Relaxed structures: GaAlP2

In GaAlP2, every Ga atom was replaced by B or In. Each began in the structure of GaAlP2, and the atoms and the lattice relaxed within its symmetry.

GaAlP2 (P-4m2), relaxed in PBE (GPAW):
{"group": "P-4m2", "cell": {"a": 3.912, "c": 5.52}, "sites": [["Al", "1c", 0.5, 0.5, 0.5], ["Ga", "1a", 0, 0, 0], ["P", "2g", 0, 0.5, 0.747]]}

GaAlP2 (P-4m2), relaxed in r2SCAN (GPAW):
{"group": "P-4m2", "cell": {"a": 3.878, "c": 5.474}, "sites": [["Al", "1c", 0.5, 0.5, 0.5], ["Ga", "1a", 0, 0, 0], ["P", "2g", 0, 0.5, 0.7485]]}

InAlP2 (P-4m2), held on the lattice of GaAlP2, relaxed in PBEsol (VASP):
{"group": "P-4m2", "cell": {"a": 3.859, "c": 5.451}, "sites": [["Al", "1c", 0.5, 0.5, 0.5], ["In", "1a", 0, 0, 0], ["P", "2g", 0, 0.5, 0.7269]]}

InAlP2 (P-4m2), held on the lattice of GaAlP2, relaxed in PBE (GPAW):
{"group": "P-4m2", "cell": {"a": 3.912, "c": 5.52}, "sites": [["Al", "1c", 0.5, 0.5, 0.5], ["In", "1a", 0, 0, 0], ["P", "2g", 0, 0.5, 0.7265]]}

InAlP2 (P-4m2), held on the lattice of GaAlP2, relaxed in r2SCAN (GPAW):
{"group": "P-4m2", "cell": {"a": 3.878, "c": 5.474}, "sites": [["Al", "1c", 0.5, 0.5, 0.5], ["In", "1a", 0, 0, 0], ["P", "2g", 0, 0.5, 0.7267]]}
